Relaxed structures from a DFT study of C on Ge's site in GeO2 (P42/mnm)

They can include metastable forms and reference structures, such as a clean host or a free molecule. Learned potentials proposed many of the starting structures, and made any amorphous part.

A periodic cell (CGe31O64), relaxed in r2SCAN:
96
Lattice="0 8.8233 -5.7402 8.8233 0 -5.7402 -8.8233 0 -5.7402" pbc="T T T"
O 0.901 7.924 -15.746
O -1.358 7.52 -14.377
Ge 0.117 8.697 -14.379
Ge 4.4 8.796 -14.334
O 0.83 3.51 -12.895
O -0.854 5.289 -12.929
Ge -2.21 6.636 -12.933
Ge 2.227 6.581 -12.912
O 0.886 7.922 -12.882
O -3.555 7.977 -12.926
O 5.256 7.963 -12.906
C -0.103 1.026 -11.479
O 1.178 1.297 -11.48
O -1.429 3.165 -11.48
Ge -4.469 4.481 -11.482
Ge -0.012 4.451 -11.482
O 1.363 5.721 -11.482
O -3.066 5.777 -11.482
O 3.081 7.441 -11.482
O -5.737 7.455 -11.482
O -1.353 7.483 -11.482
Ge -4.428 8.798 -11.481
Ge 0.003 8.812 -11.484
Ge 4.403 8.801 -11.482
O -0.721 0.974 -10.34
Ge -2.305 2.293 -10.06
O 0.83 3.51 -10.068
O 3.545 5.208 -10.07
Ge 2.229 6.58 -10.053
Ge 6.646 6.628 -10.093
O 0.888 7.921 -10.085
O 5.256 7.963 -10.057
Ge 2.226 2.222 -9.988
O 5.257 3.488 -10.026
O -3.601 3.594 -10.049
O -5.283 5.3 -10.03
O -0.853 5.289 -10.035
Ge -6.669 6.649 -10.045
Ge -2.21 6.636 -10.031
O -3.554 7.976 -10.037
O -3.026 1.308 -8.653
O 1.338 1.344 -8.615
O -1.347 3.032 -8.646
O 7.479 3.03 -8.576
O -5.762 3.074 -8.634
O 3.061 3.073 -8.589
Ge -4.414 4.447 -8.604
Ge 0.006 4.401 -8.613
Ge 4.41 4.446 -8.619
O -7.451 5.701 -8.586
O 1.372 5.702 -8.638
O -3.053 5.77 -8.592
O 5.77 5.769 -8.631
O -5.728 7.437 -8.584
O 3.095 7.438 -8.64
O -1.359 7.52 -8.587
Ge 0.119 8.694 -8.591
Ge 4.4 8.796 -8.629
O -0.818 0.828 -7.229
O -5.293 0.853 -7.179
O 3.544 0.863 -7.173
Ge -6.597 2.222 -7.236
Ge -2.177 2.159 -7.188
Ge 2.197 2.205 -7.163
Ge 6.521 2.291 -7.161
O -3.567 3.488 -7.196
O 0.841 3.519 -7.18
O 5.224 3.593 -7.174
O -5.279 5.209 -7.153
O -0.863 5.228 -7.19
O 3.541 5.3 -7.194
Ge 2.154 6.649 -7.178
O 0.9 7.926 -7.219
Ge -2.177 6.628 -7.131
O -3.045 1.306 -5.742
O 1.347 1.332 -5.742
O 5.723 1.385 -5.74
O -5.807 2.985 -5.742
O -1.339 3.025 -5.742
O 3.052 3.079 -5.742
Ge -4.374 4.36 -5.742
Ge 0.003 4.416 -5.742
O -3.087 5.686 -5.742
O 1.372 5.708 -5.742
O -1.389 7.428 -5.742
O -0.818 0.827 -4.257
O -5.292 0.853 -4.304
O 3.543 0.862 -4.31
Ge -2.177 2.159 -4.295
Ge 2.197 2.206 -4.32
O 0.841 3.519 -4.303
O -0.864 5.227 -4.293
O 1.336 1.344 -2.868
Ge 0.007 4.4 -2.87
O -3.024 1.307 -2.829
O -0.723 0.977 -1.135

A periodic cell (CGe31O64, charge +2), relaxed in r2SCAN:
96
Lattice="0 8.8233 -5.7402 8.8233 0 -5.7402 -8.8233 0 -5.7402" pbc="T T T"
O 1.291 5.843 -14.407
O -1.3 7.524 -14.408
O 2.961 7.524 -14.408
O 0.882 3.618 -12.924
O -0.862 5.291 -12.914
Ge -2.197 6.63 -12.908
Ge 2.18 6.634 -12.917
O 5.167 7.915 -12.927
O -3.546 7.969 -12.907
O 0.832 7.983 -12.912
C 0.079 0.678 -11.483
O 1.187 1.533 -11.483
O 3.04 3.045 -11.475
O -1.338 3.078 -11.451
Ge -4.357 4.37 -11.478
Ge 0.005 4.45 -11.466
Ge 4.375 4.391 -11.463
O -3.051 5.758 -11.464
O 1.326 5.786 -11.472
O 7.282 7.432 -11.485
O -1.347 7.491 -11.458
O 3.023 7.481 -11.472
Ge 4.399 8.795 -11.468
O -5.722 7.429 -11.445
Ge 0.007 8.812 -11.416
O -0.62 0.778 -10.279
Ge -6.462 6.449 -10.055
Ge 6.579 6.602 -10.088
Ge -2.244 2.242 -10.042
Ge 2.217 2.258 -10.005
O -3.541 3.539 -10.022
O 5.241 3.501 -10.013
O 0.871 3.585 -10.021
O -5.199 5.202 -10.028
O 3.516 5.235 -10.02
O -0.857 5.284 -10.017
Ge -2.198 6.631 -10.016
Ge 2.2 6.612 -10.025
O 5.207 7.935 -10.023
O -3.566 7.964 -10.019
O 0.856 7.959 -9.976
Ge 4.393 0.01 -8.598
O -2.99 1.284 -8.627
O 1.328 1.288 -8.644
O -1.31 2.996 -8.619
O -5.748 3.059 -8.622
O 3.055 3.053 -8.573
Ge -4.38 4.393 -8.573
Ge 0.001 4.416 -8.586
Ge 4.434 4.408 -8.611
Ge 8.803 4.419 -8.613
O -3.054 5.747 -8.594
O 1.346 5.761 -8.569
O 5.776 5.773 -8.603
O 3.063 7.456 -8.581
Ge 4.394 8.811 -8.601
Ge -0.089 0.084 -8.516
O -1.352 7.51 -8.54
Ge -0.014 8.818 -8.543
O -5.295 0.856 -7.152
O 3.54 0.865 -7.162
Ge -6.607 2.257 -7.207
O -3.584 3.502 -7.166
O 0.858 3.527 -7.158
O 5.288 3.539 -7.174
O -0.871 5.233 -7.161
O 3.597 5.231 -7.157
O -5.317 5.253 -7.194
Ge 2.292 6.528 -7.158
O -0.879 0.887 -7.112
Ge -2.223 2.21 -7.149
Ge 2.205 2.197 -7.144
Ge 6.608 2.227 -7.131
Ge -2.251 6.594 -7.128
O 1.002 7.958 -7.118
O 0.619 8.217 -5.756
Ge -4.4 0.003 -5.725
O -3.065 1.333 -5.714
O 1.339 1.335 -5.719
O 5.788 1.324 -5.718
O -1.361 3.048 -5.713
O 3.075 3.06 -5.725
Ge -0.023 4.392 -5.725
O -3.145 5.662 -5.732
O 1.368 5.747 -5.711
O -5.297 0.873 -4.309
O 3.547 0.863 -4.289
Ge -2.206 2.192 -4.274
Ge 2.201 2.198 -4.3
O 0.865 3.552 -4.289
O -0.887 5.239 -4.299
O -0.854 0.856 -4.243
O -3 1.292 -2.807
O 1.325 1.347 -2.831
O -1.321 3.017 -2.822
O -0.683 0.878 -1.162

A periodic cell (CGe31O64, charge +4), relaxed in r2SCAN:
96
Lattice="0 8.8233 -5.7402 8.8233 0 -5.7402 -8.8233 0 -5.7402" pbc="T T T"
O 1.33 5.805 -14.385
O 2.979 7.525 -14.388
O -1.259 7.56 -14.44
Ge -4.41 8.805 -14.334
Ge 4.418 8.822 -14.338
O 0.852 3.536 -12.893
O -0.82 5.313 -12.921
Ge -2.187 6.625 -12.887
Ge 2.196 6.638 -12.907
O -3.565 7.944 -12.9
O 5.246 7.916 -12.901
O 0.835 7.973 -12.894
C -0.044 0.967 -11.458
O 1.234 1.256 -11.46
O 3.021 3.042 -11.469
O -1.393 3.133 -11.452
Ge -4.374 4.383 -11.473
Ge 4.409 4.423 -11.465
Ge 0.008 4.455 -11.465
O -3.024 5.732 -11.47
O 1.366 5.759 -11.472
O -1.352 7.508 -11.466
O 3.04 7.491 -11.463
Ge 4.409 8.802 -11.468
O -5.884 7.525 -11.441
Ge 0.015 8.814 -11.415
O -0.674 0.891 -10.295
Ge -2.286 2.276 -10.034
Ge 2.258 2.26 -9.982
O -3.586 3.533 -10.017
O 0.84 3.502 -10.049
O 5.251 3.543 -10.027
O -5.168 5.241 -10.028
O -0.82 5.304 -10.015
O 3.583 5.287 -10.033
Ge -6.456 6.445 -10.038
Ge -2.201 6.625 -10.049
Ge 2.205 6.614 -10.025
Ge 6.618 6.576 -10.021
O -3.599 7.933 -10.038
O 0.838 7.931 -9.982
O 5.293 7.934 -10.047
O -2.988 1.286 -8.614
O 1.353 1.274 -8.646
O -1.339 3.026 -8.613
O -5.766 3.073 -8.62
O 3.048 3.083 -8.56
O 7.473 3.056 -8.566
Ge -4.394 4.39 -8.573
Ge 0.01 4.393 -8.599
Ge 4.427 4.426 -8.609
Ge 8.821 4.404 -8.603
O -3.04 5.716 -8.633
O 1.401 5.692 -8.592
O 5.813 5.769 -8.585
O 3.008 7.495 -8.555
O -1.396 7.551 -8.579
Ge -0.053 0.109 -8.471
O 3.568 0.86 -7.168
Ge -6.577 2.248 -7.208
O 0.839 3.49 -7.168
O 5.243 3.551 -7.18
O -5.263 5.282 -7.172
O -0.827 5.275 -7.162
O 3.632 5.28 -7.152
Ge 2.275 6.492 -7.15
Ge -2.236 6.551 -7.232
O -5.27 0.874 -7.15
O -0.863 0.91 -7.097
Ge -2.226 2.215 -7.143
Ge 2.223 2.193 -7.129
Ge 6.549 2.284 -7.141
O -3.574 3.535 -7.149
O 0.662 7.695 -7.121
O -1.318 7.536 -5.82
O 0.115 7.817 -5.847
Ge -4.412 0.013 -5.721
O -3.057 1.333 -5.71
O 1.368 1.311 -5.711
O 5.779 1.34 -5.723
O -1.376 3.078 -5.712
O 3.065 3.07 -5.716
Ge 0.001 4.356 -5.726
O 1.422 5.657 -5.7
O -3.019 5.764 -5.741
O -5.271 0.894 -4.293
O -0.835 0.886 -4.251
O 3.577 0.851 -4.279
Ge -2.208 2.204 -4.278
Ge 2.212 2.183 -4.295
O 0.842 3.508 -4.273
O -0.831 5.293 -4.312
Ge -0.012 0.006 -2.852
O -2.993 1.296 -2.815
O 1.355 1.287 -2.803
O -0.683 0.998 -1.129

A periodic cell (CGe31O64, charge -2), relaxed in r2SCAN:
96
Lattice="0 8.8233 -5.7402 8.8233 0 -5.7402 -8.8233 0 -5.7402" pbc="T T T"
C -0.345 8.478 -16.656
O 0.68 7.986 -15.877
O 1.319 5.796 -14.37
O 3.004 7.519 -14.387
O -1.361 7.463 -14.294
O 0.867 3.584 -12.928
O -0.865 5.27 -12.898
Ge -2.211 6.612 -12.879
Ge 2.201 6.623 -12.922
O -3.553 7.959 -12.898
O 5.283 7.967 -12.913
O 0.869 7.964 -12.845
O 1.398 1.399 -11.48
O -1.354 3.058 -11.473
Ge 0.003 4.394 -11.48
O -3.073 5.75 -11.46
O 1.354 5.752 -11.486
O -5.766 7.469 -11.473
O 3.077 7.478 -11.489
O -1.347 7.476 -11.449
O 7.556 7.556 -11.31
O -0.836 0.681 -10.137
Ge -2.233 2.204 -10.082
Ge 2.198 2.199 -10.1
O 5.298 3.582 -10.059
O 3.582 5.298 -10.059
Ge -6.62 6.591 -10.082
O -3.558 3.549 -10.048
O 0.861 3.56 -10.048
O -5.274 5.266 -10.048
O -0.868 5.264 -10.044
Ge -2.205 6.618 -10.031
Ge 2.201 6.625 -10.049
Ge 6.581 6.581 -9.979
O -3.559 7.955 -10.044
O 0.866 7.966 -10.009
O 5.271 7.97 -10.043
O -3.028 1.319 -8.63
O 1.347 1.347 -8.613
O 5.694 1.387 -8.644
O -1.305 3.004 -8.647
O -5.752 3.071 -8.594
O 3.058 3.058 -8.629
O 7.447 3.118 -8.637
Ge -4.418 4.405 -8.615
Ge 0.014 4.415 -8.623
Ge 4.394 4.394 -8.609
Ge 8.813 4.408 -8.607
O 1.387 5.694 -8.644
O 5.736 5.736 -8.57
O -3.071 5.752 -8.611
O 3.119 7.446 -8.637
O -1.356 7.468 -8.6
Ge 4.408 8.813 -8.607
Ge 0.01 0.011 -8.514
O 3.545 0.848 -7.179
O -5.24 0.866 -7.187
Ge -2.2 2.201 -7.182
Ge 2.206 2.206 -7.18
Ge 6.66 2.162 -7.208
O 0.848 3.545 -7.178
O 5.273 3.536 -7.173
O -3.516 3.569 -7.198
O -5.254 5.307 -7.198
O -0.856 5.284 -7.172
O 3.536 5.273 -7.172
Ge -2.192 6.632 -7.195
Ge 2.163 6.66 -7.208
O 0.895 7.887 -7.25
O -0.86 0.87 -7.105
Ge -6.635 2.189 -7.132
O -5.7 3.123 -5.754
Ge -4.398 4.425 -5.75
Ge 4.406 4.406 -5.759
O -3.029 5.795 -5.759
Ge -4.429 0.003 -5.74
Ge 0.004 0.004 -5.656
Ge 4.407 0.004 -5.735
O -3.071 1.354 -5.746
O 1.354 1.353 -5.731
O 5.732 1.353 -5.747
O -1.346 3.077 -5.749
O 3.064 3.064 -5.742
Ge 0.004 4.407 -5.736
O 1.353 5.732 -5.748
O -5.264 0.861 -4.308
O -0.857 0.866 -4.27
O 3.555 0.87 -4.301
Ge -2.198 2.201 -4.309
Ge 2.207 2.207 -4.289
O 0.869 3.555 -4.301
O -0.854 5.271 -4.303
Ge -4.409 0.014 -2.883
O 1.367 1.367 -2.858
Ge 0.019 0.019 -2.721
O -0.936 0.894 -1.508

A periodic cell (CGe31O64, charge -1, atomic moments summing to 0.7 μB), relaxed in r2SCAN:
96
Lattice="0 8.8233 -5.7402 8.8233 0 -5.7402 -8.8233 0 -5.7402" pbc="T T T"
C -0.348 8.475 -16.65
O 0.666 7.963 -15.84
O 1.328 5.792 -14.371
O 3.003 7.516 -14.387
O -1.358 7.465 -14.296
O 0.866 3.588 -12.928
O -0.863 5.274 -12.901
Ge -2.211 6.612 -12.88
Ge 2.204 6.621 -12.923
O -3.55 7.961 -12.901
O 0.859 7.963 -12.871
O 5.281 7.969 -12.914
O 1.399 1.399 -11.479
O -1.354 3.061 -11.474
Ge 0.003 4.396 -11.481
O -3.07 5.753 -11.464
O 1.354 5.758 -11.489
O -5.762 7.469 -11.474
O -1.349 7.475 -11.455
O 3.072 7.481 -11.492
O 7.549 7.55 -11.315
O -0.86 0.666 -10.1
Ge -2.233 2.208 -10.085
Ge 2.196 2.196 -10.094
O 5.299 3.588 -10.057
O 3.588 5.299 -10.057
Ge -6.615 6.59 -10.085
Ge 2.201 6.628 -10.052
O -3.558 3.554 -10.048
O 0.862 3.563 -10.05
O -5.27 5.266 -10.048
O -0.866 5.264 -10.043
Ge -2.207 6.617 -10.032
Ge 6.591 6.59 -9.982
O -3.56 7.958 -10.043
O 0.863 7.966 -10.014
O 5.277 7.965 -10.042
O -3.031 1.328 -8.63
O 1.334 1.334 -8.614
O 5.702 1.388 -8.643
O -1.308 3.003 -8.647
O -5.751 3.072 -8.597
O 3.052 3.052 -8.627
O 7.452 3.11 -8.634
Ge -4.416 4.407 -8.615
Ge 0.016 4.415 -8.623
Ge 4.395 4.395 -8.61
Ge 8.812 4.411 -8.608
O 1.389 5.702 -8.643
O 5.747 5.748 -8.576
O -3.067 5.756 -8.607
O -1.356 7.468 -8.605
O 3.11 7.452 -8.634
Ge 4.411 8.813 -8.607
Ge 0.007 0.007 -8.526
O 3.543 0.847 -7.179
O -5.236 0.866 -7.188
Ge -2.202 2.205 -7.183
Ge 2.2 2.201 -7.182
Ge 6.664 2.158 -7.202
O 0.846 3.543 -7.179
O 5.27 3.541 -7.178
O -3.514 3.579 -7.191
O -5.244 5.309 -7.191
O -0.854 5.282 -7.174
O 3.541 5.27 -7.178
Ge -2.186 6.638 -7.194
Ge 2.158 6.664 -7.202
O 0.88 7.891 -7.223
O -0.86 0.86 -7.131
Ge -6.637 2.187 -7.14
O -5.707 3.116 -5.754
O -1.342 3.073 -5.752
Ge 4.406 4.406 -5.76
Ge -4.427 0.003 -5.741
Ge 0.002 0.002 -5.666
Ge 4.409 0.004 -5.737
O -3.065 1.354 -5.749
O 1.351 1.351 -5.732
O 5.731 1.354 -5.744
O 3.06 3.06 -5.743
Ge -4.398 4.426 -5.746
Ge 0.004 4.41 -5.738
O 1.355 5.731 -5.745
O -3.016 5.807 -5.749
O -5.26 0.862 -4.31
O -0.858 0.863 -4.274
O 3.56 0.863 -4.302
Ge -2.196 2.201 -4.311
Ge 2.208 2.208 -4.29
O 0.862 3.56 -4.302
O -0.859 5.277 -4.302
Ge -4.409 0.017 -2.882
O 1.365 1.365 -2.866
Ge 0.018 0.018 -2.721
O -0.933 0.88 -1.483

A periodic cell (CGe31O64, charge +1, atomic moments summing to 0.9 μB), relaxed in r2SCAN:
96
Lattice="0 8.8233 -5.7402 8.8233 0 -5.7402 -8.8233 0 -5.7402" pbc="T T T"
O 0.873 7.91 -15.762
O -1.358 7.525 -14.384
Ge 0.103 8.716 -14.367
Ge 4.406 8.807 -14.34
O 0.832 3.515 -12.897
O -0.851 5.296 -12.931
Ge -2.209 6.638 -12.925
Ge 2.223 6.588 -12.91
O 0.882 7.926 -12.887
O -3.558 7.976 -12.926
O 5.268 7.958 -12.899
C -0.103 1.04 -11.483
O 1.176 1.3 -11.483
O -1.427 3.167 -11.482
Ge -4.462 4.475 -11.482
Ge -0.011 4.455 -11.482
O 1.364 5.727 -11.482
O -3.066 5.776 -11.482
O -5.755 7.469 -11.482
O -1.354 7.49 -11.482
O 3.079 7.451 -11.482
O 7.433 7.464 -11.482
Ge -4.424 8.81 -11.482
Ge 0.002 8.816 -11.482
Ge 4.397 8.811 -11.483
O -0.723 0.978 -10.344
Ge -2.303 2.298 -10.061
O 0.831 3.515 -10.068
O 3.551 5.226 -10.068
Ge 2.223 6.588 -10.055
Ge 6.633 6.605 -10.063
O 0.881 7.926 -10.077
O 5.268 7.958 -10.066
Ge 2.23 2.233 -9.99
O 5.258 3.502 -10.032
O -3.602 3.594 -10.048
O -5.279 5.301 -10.032
O -0.851 5.296 -10.034
Ge -6.654 6.629 -10.046
Ge -2.209 6.638 -10.039
O -3.558 7.975 -10.038
O -3.023 1.311 -8.654
O 1.341 1.335 -8.625
O -1.348 3.041 -8.644
O 7.476 3.04 -8.581
O -5.763 3.075 -8.637
O 3.059 3.075 -8.587
Ge -4.417 4.443 -8.604
Ge 0.005 4.403 -8.616
Ge 4.406 4.443 -8.62
O -7.454 5.71 -8.591
O 1.37 5.71 -8.634
O -3.055 5.766 -8.606
O 5.768 5.766 -8.618
O -5.744 7.457 -8.593
O -1.359 7.525 -8.58
O 3.08 7.456 -8.632
Ge 0.103 8.717 -8.597
Ge 4.405 8.806 -8.624
O -0.822 0.836 -7.226
O -5.293 0.859 -7.177
O 3.549 0.862 -7.178
Ge -6.593 2.233 -7.234
Ge -2.18 2.167 -7.188
Ge 2.198 2.204 -7.163
Ge 6.52 2.299 -7.164
O -3.565 3.502 -7.192
O 0.841 3.522 -7.185
O 5.221 3.595 -7.176
O -5.272 5.226 -7.156
O -0.857 5.245 -7.18
O 3.544 5.301 -7.192
Ge -2.19 6.605 -7.161
Ge 2.169 6.629 -7.179
O 0.873 7.91 -7.202
O -3.045 1.313 -5.742
O 1.348 1.332 -5.742
O 5.727 1.385 -5.742
O -5.807 2.996 -5.742
O -1.34 3.031 -5.742
O 3.053 3.077 -5.742
Ge -4.38 4.37 -5.742
Ge 0.006 4.398 -5.742
O -3.068 5.707 -5.742
O 1.365 5.713 -5.742
O -0.822 0.836 -4.258
O -5.292 0.859 -4.308
O 3.548 0.861 -4.306
Ge -2.18 2.167 -4.297
Ge 2.198 2.204 -4.321
O 0.841 3.522 -4.299
O -0.859 5.245 -4.304
O 1.341 1.336 -2.859
Ge 0.005 4.403 -2.869
O -3.023 1.311 -2.83
O -0.723 0.978 -1.142

A periodic cell (CGe31O64, charge +3, atomic moments summing to 0.9 μB), relaxed in r2SCAN:
96
Lattice="0 8.8233 -5.7402 8.8233 0 -5.7402 -8.8233 0 -5.7402" pbc="T T T"
O 1.309 5.831 -14.397
O -1.296 7.535 -14.409
O 2.976 7.525 -14.397
Ge -4.419 8.815 -14.337
O 0.868 3.583 -12.91
O -0.845 5.3 -12.913
Ge -2.193 6.629 -12.893
Ge 2.186 6.64 -12.912
O 5.198 7.913 -12.91
O -3.554 7.961 -12.902
O 0.831 7.983 -12.914
C 0.03 0.716 -11.497
O 1.216 1.397 -11.479
O 3.026 3.042 -11.472
Ge -4.354 4.369 -11.474
Ge 4.381 4.407 -11.463
Ge 0.008 4.451 -11.464
O -3.041 5.749 -11.461
O 1.341 5.779 -11.471
O -1.346 7.499 -11.459
O 3.026 7.492 -11.469
O 7.272 7.521 -11.48
Ge 4.398 8.807 -11.465
O -1.353 3.095 -11.449
O -5.776 7.471 -11.438
Ge 0.012 8.817 -11.427
O -0.641 0.79 -10.291
Ge -2.251 2.254 -10.04
Ge 2.224 2.253 -9.998
O -3.552 3.535 -10.017
O 5.241 3.521 -10.022
O 0.86 3.555 -10.031
O -5.187 5.212 -10.029
O -0.841 5.296 -10.014
O 3.54 5.259 -10.024
Ge -6.452 6.448 -10.044
Ge -2.194 6.632 -10.026
Ge 2.2 6.621 -10.024
Ge 6.583 6.582 -10.037
O 5.229 7.925 -10.032
O -3.569 7.958 -10.022
O 0.848 7.96 -9.984
Ge 4.407 0.011 -8.597
O -2.983 1.285 -8.624
O 1.332 1.286 -8.644
O -1.319 3.015 -8.613
O 7.492 3.042 -8.571
O -5.755 3.068 -8.618
O 3.049 3.064 -8.571
Ge -4.385 4.391 -8.571
Ge 0.006 4.415 -8.59
Ge 4.427 4.407 -8.61
Ge 8.811 4.418 -8.606
O -3.046 5.739 -8.61
O 1.362 5.752 -8.572
O 5.783 5.763 -8.583
O 3.046 7.476 -8.572
Ge -0.084 0.096 -8.508
O -1.351 7.528 -8.541
O -5.285 0.864 -7.152
O 3.553 0.866 -7.166
Ge -6.601 2.25 -7.208
O -3.58 3.521 -7.156
O 0.853 3.528 -7.161
O 5.274 3.539 -7.176
O 3.61 5.243 -7.151
O -5.294 5.269 -7.182
O -0.846 5.275 -7.151
Ge 2.304 6.514 -7.155
Ge -2.248 6.577 -7.171
O -0.873 0.899 -7.111
Ge -2.223 2.217 -7.148
Ge 2.212 2.199 -7.14
Ge 6.596 2.248 -7.136
O 0.941 7.939 -7.123
O 0.433 8.118 -5.84
Ge -4.401 0.012 -5.722
O -3.062 1.34 -5.715
O 1.35 1.334 -5.719
O 5.788 1.329 -5.719
O -1.367 3.07 -5.715
O 3.073 3.066 -5.723
Ge -0.011 4.384 -5.723
O -3.089 5.701 -5.731
O 1.374 5.746 -5.707
O -5.283 0.883 -4.301
O -0.854 0.876 -4.263
O 3.561 0.865 -4.284
Ge -2.211 2.205 -4.277
Ge 2.208 2.2 -4.299
O 0.86 3.55 -4.285
O -0.862 5.277 -4.305
Ge -0.024 0.026 -2.843
O -2.994 1.296 -2.811
O 1.334 1.336 -2.833
O -0.693 0.929 -1.177

A periodic cell (CGe77O156), relaxed in r2SCAN:
234
Lattice="0 13.235 2.8701 -13.235 0 2.8701 8.8233 4.4117 11.4803" pbc="T T T"
O -0.713 0.995 1.14
O -5.28 0.877 1.433
Ge -2.296 2.302 1.417
O -0.847 5.29 1.444
O -3.017 1.325 2.824
O -1.341 3.054 2.831
O -7.498 1.35 2.873
O 1.342 1.365 2.87
O -10.22 3.014 2.87
O -5.781 3.076 2.874
Ge -8.822 4.421 2.874
Ge -4.437 4.433 2.891
Ge 0.007 4.421 2.87
O 1.364 5.743 2.87
O -7.483 5.766 2.88
O -3.069 5.758 2.871
O -5.767 7.482 2.88
O -1.348 7.48 2.871
Ge -4.419 8.825 2.876
Ge 0.014 8.842 2.87
O -3.105 10.123 2.871
Ge -2.178 11.046 4.248
O -9.719 0.855 4.301
Ge -6.626 2.201 4.306
Ge -2.175 2.18 4.281
Ge 2.205 2.208 4.327
O -12.386 3.538 4.29
O -7.988 3.545 4.307
O -3.552 3.537 4.292
O 0.856 3.55 4.3
O -9.693 5.254 4.305
O -5.278 5.274 4.322
O -0.862 5.264 4.3
Ge -11.025 6.628 4.309
Ge -6.623 6.635 4.318
Ge -2.207 6.626 4.302
Ge 2.209 6.62 4.311
O 0.861 7.944 4.303
O -7.968 7.97 4.315
O -3.568 7.95 4.315
O -9.69 9.683 4.303
O -5.291 9.677 4.315
O -0.848 9.665 4.315
Ge -6.627 11.029 4.308
O -3.583 12.38 4.302
O 0.925 12.351 4.342
Ge -11.001 2.234 4.362
O -5.767 3.065 5.74
O -1.337 3.05 5.718
Ge -4.403 4.4 5.743
Ge 0 4.413 5.737
O -3.061 5.75 5.736
O -7.472 5.761 5.748
O 1.355 5.75 5.744
O -10.16 7.465 5.744
O -1.344 7.47 5.74
Ge -8.839 8.841 5.747
Ge -4.403 8.839 5.737
Ge 0.013 8.821 5.735
O -11.853 10.135 5.74
O -7.486 10.181 5.746
O -3.051 10.192 5.715
O -10.135 11.859 5.741
O -5.773 11.894 5.743
O -1.354 11.938 5.704
Ge 0.128 13.113 5.703
Ge -8.842 13.218 5.741
Ge -4.421 13.23 5.726
O -10.165 3.082 5.769
O 3.066 3.074 5.75
Ge -8.811 4.428 5.753
O -5.755 7.478 5.753
O 3.072 7.47 5.75
O 1.379 10.131 5.765
Ge -2.2 11.044 7.146
O -0.813 14.075 7.101
Ge -6.618 2.207 7.184
Ge -2.2 2.202 7.16
O -3.55 3.543 7.172
O -7.96 3.557 7.184
O 0.861 3.556 7.169
O 5.274 3.562 7.191
O -9.669 5.279 7.189
O -5.266 5.265 7.181
O -0.863 5.264 7.17
O 3.572 5.283 7.192
Ge -6.606 6.621 7.187
Ge -2.207 6.619 7.165
Ge 2.205 6.618 7.18
O -7.955 7.96 7.179
O -3.55 7.973 7.171
O 0.849 7.954 7.18
O -9.681 9.679 7.189
O -5.269 9.687 7.176
O -0.853 9.694 7.164
O 3.571 9.67 7.177
Ge -6.624 11.033 7.179
Ge 2.233 11.009 7.179
Ge -11.062 11.058 7.179
O -7.961 12.396 7.182
O -3.555 12.385 7.161
O 0.894 12.354 7.206
O -5.26 14.106 7.163
O -1.33 3.048 8.592
O -5.758 3.07 8.622
O 3.057 3.068 8.612
Ge -8.813 4.417 8.623
Ge -4.411 4.409 8.618
Ge -0.001 4.408 8.604
Ge 4.407 4.408 8.628
O -7.448 5.748 8.631
O -3.069 5.76 8.6
O 1.343 5.76 8.611
O -5.739 7.465 8.628
O -1.35 7.483 8.6
O 3.058 7.482 8.615
Ge -8.81 8.813 8.609
Ge -4.406 8.832 8.607
Ge 0.001 8.833 8.603
Ge 4.403 8.833 8.601
O -7.469 10.172 8.618
O -3.062 10.18 8.595
O 1.361 10.165 8.614
O -10.122 11.861 8.636
O -5.757 11.893 8.608
O -1.351 11.898 8.59
O 3.082 11.886 8.616
Ge -8.83 13.227 8.619
Ge -4.409 13.237 8.601
Ge -0.004 13.239 8.589
Ge 4.418 13.244 8.618
O -7.486 14.587 8.613
O -3.045 14.57 8.586
O 1.347 14.584 8.614
O 5.815 5.734 8.658
O -3.514 3.525 10.004
O 0.867 3.564 10.036
O -0.868 5.27 10.039
Ge -2.21 6.618 10.021
Ge 2.193 6.623 10.048
O -3.553 7.968 10.045
O 0.851 7.97 10.043
O -5.27 9.681 10.049
O -0.858 9.693 10.036
O 3.539 9.701 10.039
Ge -6.615 11.037 10.049
Ge -2.207 11.035 10.028
Ge 2.201 11.048 10.045
O -3.556 12.375 10.038
O 0.855 12.38 10.034
O -5.263 14.102 10.038
O -0.856 14.089 10.028
O 3.558 14.103 10.05
O -5.221 5.247 10.11
O 3.547 5.289 10.053
Ge -6.579 6.591 10.068
Ge 6.535 6.708 10.066
O -7.946 7.949 10.061
O 5.222 7.997 10.053
O -7.948 12.394 10.057
O 5.275 12.391 10.055
O -9.682 14.102 10.051
Ge 2.206 15.444 10.05
Ge -4.281 4.284 11.507
Ge -0.011 4.399 11.473
Ge 4.398 4.402 11.482
O -3.073 5.777 11.478
O 1.325 5.767 11.483
O 5.731 5.803 11.483
O -5.745 7.463 11.52
O -1.344 7.492 11.452
O 3.039 7.497 11.487
O 7.402 7.592 11.482
Ge -4.402 8.832 11.479
Ge 0.007 8.842 11.473
Ge 4.361 8.873 11.486
O -7.474 10.175 11.485
O -3.054 10.166 11.475
O 1.342 10.181 11.485
O 5.757 10.171 11.483
O -5.758 11.896 11.481
O -1.343 11.883 11.469
O 3.06 11.899 11.48
Ge -4.41 13.242 11.476
Ge 0.005 13.232 11.469
Ge 4.419 13.255 11.49
O -7.471 14.594 11.495
O -3.048 14.566 11.463
O 1.342 14.585 11.476
O 5.775 14.603 11.506
O -0.9 5.264 12.921
Ge -2.179 6.644 12.858
Ge 2.189 6.618 12.919
O -3.562 7.951 12.929
O 0.831 7.961 12.921
O 5.213 8.001 12.92
O -5.257 9.701 12.905
O -0.872 9.668 12.919
O 3.53 9.706 12.931
Ge -6.623 11.043 12.917
Ge -2.204 11.039 12.908
Ge 6.611 11.047 12.92
Ge 2.195 11.053 12.921
O -3.56 12.365 12.905
O 0.854 12.38 12.918
O 5.253 12.365 12.911
O -5.261 14.104 12.919
O -0.848 14.076 12.899
O 3.533 14.089 12.914
O 7.976 14.076 12.904
Ge -2.176 15.413 12.903
Ge 2.2 15.44 12.917
Ge -6.608 15.455 12.941
O 5.243 16.792 12.922
Ge 6.646 15.457 12.972
O -5.124 5.408 13.214
O -3.052 10.173 14.348
O -5.756 11.884 14.348
O -1.341 11.88 14.347
O -3.033 14.541 14.322
O -1.301 16.266 14.322
C -4.511 5.46 14.352
O -3.231 5.735 14.351
Ge -4.408 8.875 14.35
Ge -4.398 13.235 14.352
Ge -0.006 13.242 14.359
O 1.339 14.586 14.351
O -5.762 16.346 14.383
O 3.046 16.304 14.353
O 7.432 16.279 14.35
O -3.488 16.764 15.745
O -3.552 12.358 15.787
Ge -2.242 15.471 15.781
O 0.859 16.807 15.784
